Crystal record: Al5SbP2As2 (P1)

Al5SbP2As2 was modelled from Al5P3As2 (Imm2; itself made from AlP by substitution) by replacing 33.3% of the P by Sb in an ordered pattern.

How was it computed?
The geometry is from PBEsol (VASP, 370 eV cutoff). Single-point runs followed with the hybrid HSE06@PBE (GPAW).

Computing times, on virtual CPUs of a shared server
Method | k-points | One run
PBEsol (VASP) | 3×3×3 | not given
r2SCAN (VASP) | 3×3×3 | not given
HSE06@PBE (GPAW) | 2×2×2 | 2.6 min on 4 CPUs
One run is the wall time to compute the 20-atom cell from scratch, at fixed geometry with those k-points, plus any analysis of its bands, orbitals and charges, which differs between methods.

The formation energy's elemental references include orthorhombic P.

Where are the atoms?
The crystal is triclinic (P1). Its primitive cell in POSCAR format:
Al5SbP2As2
1.0
-4.0276 0.0001 -5.6705
-4.0286 0 5.6713
2.0137 10.0637 2.8352
Al Sb P As
10 2 4 4
Direct
0.0887 0.5004 0.1794
0.6097 0.9999 0.2201
0.0218 0.0139 0.9977
0.4872 0.4769 0.0034
0.3883 0.0047 0.7813
0.9005 0.4965 0.7961
0.2949 0.5126 0.6111
0.7932 0.0048 0.5977
0.1879 0.9771 0.4035
0.7274 0.5133 0.4096
0.6245 0.8753 0.0001
0.3239 0.3755 0.3993
0.1199 0.3748 0.9899
0.4239 0.8751 0.5959
0.927 0.3745 0.6036
0.83 0.875 0.4106
0.0212 0.8747 0.7937
0.5259 0.3761 0.8007
0.2257 0.8742 0.2003
0.7286 0.3745 0.2059

What is known of its stability?
At 0 K, the machine-learned potential PET-MAD-S 1.6 finds no imaginary vibration in a supercell of 80 atoms. Its PBEsol energy of mixing from Al5P3As2 and Al5Sb3As2 in the Imm2 structure is +13 meV/atom.

What does the calculation predict?
Property | PBEsol | HSE06@PBE
Band gap (eV) | 1.14 | 1.91
Formation energy (eV/atom) | −0.401 | n/a
Volume per atom (Å³) | 22.99 | n/a

In PBEsol the gap is direct in this ordered cell; the valence edge is mainly As p and Sb p. The machine-learned potential PET-MAD-S 1.6 disagrees on the formation energy, giving −0.559 eV/atom.